Relaxed structures: CdZn3S3Te

One point defect at a time was put into CdZn3S3Te: Cd-on-Zn antisite; Te-on-Zn antisite; Zn interstitial. The perfect cell has 32 atoms. Its lattice was held, and the atoms relaxed.

CdZn3S3Te (R3m), relaxed in HSE06:
{"group": "R3m", "cell": {"a": 8.112, "c": 9.854}, "sites": [["Cd", "3a", 0, 0, 0.9844], ["S", "9b", 0.0159, 0.508, 0.2479], ["Te", "3a", 0, 0, 0.2604], ["Zn", "9b", 0.1765, 0.353, 0.3372]]}

CdZn3S3Te (R3m), relaxed in r2SCAN:
{"group": "R3m", "cell": {"a": 8.077, "c": 9.796}, "sites": [["Cd", "3a", 0, 0, 0.9824], ["S", "9b", 0.0177, 0.5089, 0.2482], ["Te", "3a", 0, 0, 0.26], ["Zn", "9b", 0.1763, 0.3526, 0.3377]]}

A neutral Cd-on-Zn antisite in CdZn3S3Te (R3m), 32-atom cell, relaxed in HSE06:
32
Lattice="0 0 9.8537 -8.1123 4.6836 -3.2846 -8.1123 -4.6836 3.2846" pbc="T T T"
Cd -8.103 -0.035 0.155
Te -4.032 2.323 0.725
S -10.242 -1.211 0.859
S -7.986 2.381 0.903
Zn -10.021 -1.104 3.249
Zn -6.237 -1.099 3.24
Cd -1.901 -1.097 3.241
Zn -14.27 -1.103 3.257
Zn -8.086 2.187 3.278
Cd -8.095 -4.674 3.415
Te -4.162 -2.403 4.036
S -8.128 -2.233 4.136
S -10.041 1.106 4.105
S -6.169 1.103 4.144
Zn -8.09 -2.44 6.541
Zn -10.273 1.218 6.488
Zn -5.967 1.241 6.533
Cd -12.194 -2.316 6.725
Cd -4.055 -2.341 6.747
Te -8.116 0.03 7.294
Te -0.003 -0.002 7.272
S -6.185 -3.571 7.418
S -12.177 0.123 7.412
S -4.063 0.119 7.39
S -5.998 3.445 7.42
S -10.043 -3.423 7.472
Zn -10.261 -3.413 9.847
Zn -5.97 -3.447 9.816
Zn -12.183 -0.168 9.809
Zn -4.082 -0.138 9.773
S -2.141 -1.236 10.54
S -5.982 -1.24 10.696

A neutral Cd-on-Zn antisite in CdZn3S3Te (R3m), 32-atom cell, relaxed in PBEsol:
32
Lattice="0 0 9.7235 -8.016 4.628 -3.2412 -8.016 -4.628 3.2412" pbc="T T T"
Cd -8.01 -0.036 0.167
Te -3.982 2.293 0.716
S -10.129 -1.199 0.849
S -7.882 2.358 0.895
Zn -14.098 -1.088 3.21
Zn -9.9 -1.091 3.203
Zn -6.165 -1.086 3.191
Cd -1.871 -1.08 3.192
Zn -7.99 2.16 3.235
Cd -8 -4.619 3.386
Te -4.114 -2.375 3.982
S -9.915 1.088 4.049
S -8.031 -2.199 4.082
S -6.103 1.083 4.091
Zn -10.155 1.199 6.396
Zn -5.895 1.228 6.444
Zn -7.991 -2.409 6.451
Cd -12.052 -2.291 6.649
Cd -4.006 -2.313 6.67
Te -8.021 0.033 7.198
Te -0.003 -0.002 7.177
S -6.117 -3.532 7.319
S -12.034 0.129 7.312
S -4.015 0.126 7.29
S -5.92 3.401 7.323
S -9.915 -3.377 7.377
Zn -4.039 -0.138 9.637
Zn -10.14 -3.372 9.718
Zn -5.899 -3.406 9.681
Zn -12.039 -0.168 9.673
S -2.126 -1.227 10.39
S -5.906 -1.23 10.554

A neutral Cd-on-Zn antisite in CdZn3S3Te (R3m), 32-atom cell, relaxed in r2SCAN:
32
Lattice="0 0 9.7956 -8.0769 4.6632 -3.2652 -8.0769 -4.6632 3.2652" pbc="T T T"
Cd -8.071 -0.038 0.174
Te -4.011 2.311 0.726
S -10.211 -1.211 0.854
S -7.939 2.378 0.902
Zn -14.2 -1.099 3.235
Zn -9.978 -1.101 3.225
Zn -6.209 -1.097 3.215
Cd -1.887 -1.089 3.211
Zn -8.05 2.18 3.258
Cd -8.061 -4.654 3.416
Te -4.145 -2.393 4.016
S -8.092 -2.212 4.11
S -9.986 1.093 4.075
S -6.154 1.089 4.119
Zn -10.229 1.206 6.441
Zn -8.052 -2.422 6.5
Zn -5.943 1.236 6.491
Cd -12.145 -2.308 6.704
Cd -4.036 -2.33 6.726
Te -0.003 -0.002 7.235
Te -8.081 0.035 7.256
S -4.047 0.132 7.34
S -6.167 -3.561 7.371
S -9.987 -3.401 7.432
S -12.125 0.133 7.364
S -5.962 3.424 7.376
Zn -12.132 -0.165 9.746
Zn -4.07 -0.135 9.706
Zn -10.214 -3.398 9.789
Zn -5.946 -3.433 9.753
S -2.148 -1.24 10.457
S -5.947 -1.241 10.63

A neutral Te-on-Zn antisite in CdZn3S3Te (R3m), 32-atom cell, relaxed in HSE06:
32
Lattice="0 0 9.8537 -8.1123 4.6836 -3.2846 -8.1123 -4.6836 3.2846" pbc="T T T"
Cd -8.192 -0.031 0.16
Cd -0.002 -0.001 0.251
Te -4.008 2.251 0.735
S -10.301 -1.206 0.874
S -7.827 2.41 1.02
Te -1.303 -0.752 3.07
Zn -6.254 -1.183 3.25
Zn -10.04 -1.118 3.243
Zn -14.142 -1.033 3.229
Zn -8.13 2.167 3.447
Cd -4.123 2.288 3.445
Te -4.13 -2.384 3.906
S -8.166 -2.213 4.146
S -10.097 1.07 4.079
S -6.195 1.05 4.159
Zn -10.384 1.141 6.443
Zn -7.966 -2.364 6.513
Zn -5.989 1.231 6.527
Cd -4.056 -2.342 6.584
Zn -2.188 1.243 6.732
Te -8.167 0.088 7.304
S -6.141 -3.546 7.438
S -12.235 0.037 7.4
Te -0.013 -0.008 7.356
S -4.122 0.088 7.364
S -6 3.401 7.43
S -9.939 -3.3 7.589
Zn -4.204 -0.196 9.728
Zn -5.994 -3.46 9.822
Zn -12.264 -0.141 9.819
S -2.262 -1.306 10.336
S -6.085 -1.247 10.684

A neutral Te-on-Zn antisite in CdZn3S3Te (R3m), 32-atom cell, relaxed in PBEsol:
32
Lattice="0 0 9.7235 -8.016 4.628 -3.2412 -8.016 -4.628 3.2412" pbc="T T T"
Cd -8.099 -0.042 0.176
Te -3.953 2.224 0.729
S -10.192 -1.196 0.865
S -7.702 2.34 1.016
Te -1.293 -0.747 2.996
Zn -6.171 -1.162 3.199
Zn -9.916 -1.097 3.196
Zn -13.981 -1.032 3.184
Zn -8.037 2.138 3.385
Cd -4.086 2.263 3.417
Cd -7.998 -4.618 3.522
Te -4.039 -2.332 3.832
S -9.982 1.062 4.032
S -8.059 -2.162 4.086
S -6.132 1.028 4.106
Zn -7.884 -2.336 6.425
Zn -10.266 1.11 6.36
Zn -5.908 1.217 6.437
Cd -4.021 -2.321 6.498
Zn -2.167 1.227 6.626
Te -8.066 0.093 7.211
S -6.084 -3.512 7.334
S -12.1 0.05 7.303
Te -0.021 -0.012 7.272
S -4.072 0.08 7.273
S -5.902 3.358 7.327
S -9.841 -3.212 7.498
Zn -4.171 -0.19 9.601
Zn -5.933 -3.425 9.683
Zn -12.108 -0.135 9.681
S -2.241 -1.294 10.208
S -6.007 -1.248 10.544

A neutral Te-on-Zn antisite in CdZn3S3Te (R3m), 32-atom cell, relaxed in r2SCAN:
32
Lattice="0 0 9.7956 -8.0769 4.6632 -3.2652 -8.0769 -4.6632 3.2652" pbc="T T T"
Cd -8.163 -0.035 0.183
Te -3.978 2.234 0.739
S -10.27 -1.21 0.868
S -7.767 2.385 1.018
Te -1.304 -0.753 3.029
Zn -6.225 -1.173 3.22
Zn -9.995 -1.113 3.218
Zn -14.064 -1.037 3.21
Zn -8.095 2.162 3.415
Cd -4.111 2.275 3.448
Cd -8.068 -4.658 3.552
Te -4.114 -2.375 3.884
S -8.125 -2.178 4.119
S -6.183 1.037 4.133
S -10.046 1.061 4.051
Zn -10.343 1.123 6.397
Zn -7.93 -2.335 6.475
Zn -5.962 1.227 6.483
Cd -4.042 -2.333 6.562
Zn -2.176 1.235 6.68
Te -0.017 -0.01 7.33
Te -8.131 0.101 7.27
S -4.104 0.096 7.316
S -6.129 -3.538 7.392
S -12.187 0.048 7.351
S -5.949 3.379 7.384
S -9.895 -3.256 7.549
Zn -4.199 -0.192 9.662
Zn -5.977 -3.451 9.759
Zn -12.205 -0.141 9.75
S -2.27 -1.311 10.257
S -6.052 -1.252 10.616

A neutral Zn interstitial in CdZn3S3Te (R3m), 32-atom cell, relaxed in HSE06:
33
Lattice="0 0 9.8537 -8.1123 4.6836 -3.2846 -8.1123 -4.6836 3.2846" pbc="T T T"
S -8.112 3.19 -0.435
Cd -8.112 0.141 0.722
Te -11.889 2.317 0.725
Te -4.335 2.317 0.725
Zn -8.112 2.649 1.675
Zn -14.091 -0.659 2.89
Zn -2.134 -0.659 2.89
Zn -10.15 -1.349 3.319
Zn -6.075 -1.349 3.319
Zn -8.112 1.206 3.532
Cd -11.969 2.398 3.462
Cd -4.256 2.398 3.462
Te -8.112 4.401 3.741
S -8.112 -2.342 4.129
S -10.184 0.822 4.379
S -6.04 0.822 4.379
Zn -8.112 -2.314 6.561
Cd -8.112 4.56 6.603
Zn -10.252 1.216 6.714
Zn -5.973 1.216 6.714
S -10.141 -3.338 7.366
S -6.083 -3.338 7.366
S -12.211 0.133 7.4
S -4.013 0.133 7.4
Te -8.112 0.07 7.669
Zn -11.959 -0.148 9.721
Zn -4.266 -0.148 9.721
Zn -10.216 -3.467 9.759
Zn -6.008 -3.467 9.759
S -13.93 -1.133 10.424
S -2.294 -1.133 10.424
S -10.205 -1.342 10.775
S -6.019 -1.342 10.775

A neutral Zn interstitial in CdZn3S3Te (R3m), 32-atom cell, relaxed in PBEsol:
33
Lattice="0 0 9.7235 -8.016 4.628 -3.2412 -8.016 -4.628 3.2412" pbc="T T T"
S -8.016 3.167 -0.502
Te -11.74 2.28 0.715
Te -4.292 2.28 0.715
Cd -8.016 0.151 0.756
Zn -8.016 2.628 1.598
Zn -13.911 -0.64 2.856
Zn -2.121 -0.64 2.856
Zn -10.025 -1.338 3.282
Zn -6.007 -1.338 3.282
Cd -11.817 2.365 3.431
Cd -4.215 2.365 3.431
Zn -8.016 1.239 3.462
Te -8.016 4.305 3.693
S -8.016 -2.311 4.086
S -10.05 0.805 4.323
S -5.982 0.805 4.323
Zn -13.961 1.183 6.39
Zn -2.071 1.183 6.39
Zn -8.016 -2.271 6.478
Cd -8.016 4.507 6.541
Zn -10.122 1.213 6.627
Zn -5.91 1.213 6.627
S -10.012 -3.292 7.276
S -6.02 -3.292 7.276
S -12.06 0.139 7.294
S -3.972 0.139 7.294
Te -8.016 0.08 7.597
Zn -11.786 -0.157 9.582
Zn -4.246 -0.157 9.582
S -13.742 -1.116 10.281
S -2.29 -1.116 10.281
S -10.072 -1.344 10.636
S -5.96 -1.344 10.636

A neutral Zn interstitial in CdZn3S3Te (R3m), 32-atom cell, relaxed in r2SCAN:
33
Lattice="0 0 9.7956 -8.0769 4.6632 -3.2652 -8.0769 -4.6632 3.2652" pbc="T T T"
S -8.077 3.212 -0.435
Cd -8.077 0.168 0.739
Te -11.83 2.302 0.721
Te -4.323 2.302 0.721
Zn -8.077 2.645 1.657
Zn -14.016 -0.65 2.867
Zn -2.137 -0.65 2.867
Zn -10.103 -1.356 3.302
Zn -6.05 -1.356 3.302
Zn -8.077 1.213 3.486
Cd -11.899 2.388 3.46
Cd -4.255 2.388 3.46
Te -8.077 4.372 3.717
S -8.077 -2.335 4.112
S -10.122 0.802 4.353
S -6.031 0.802 4.353
Zn -2.094 1.208 6.432
Zn -8.077 -2.301 6.526
Cd -8.077 4.527 6.581
Zn -10.203 1.212 6.672
Zn -5.951 1.212 6.672
S -10.095 -3.32 7.323
S -6.059 -3.32 7.323
S -12.154 0.146 7.352
S -3.999 0.146 7.352
Te -8.077 0.074 7.63
Zn -5.983 -3.455 9.697
Zn -11.886 -0.152 9.658
Zn -4.267 -0.152 9.658
S -13.847 -1.133 10.353
S -2.307 -1.133 10.353
S -10.153 -1.345 10.712
S -6.001 -1.345 10.712
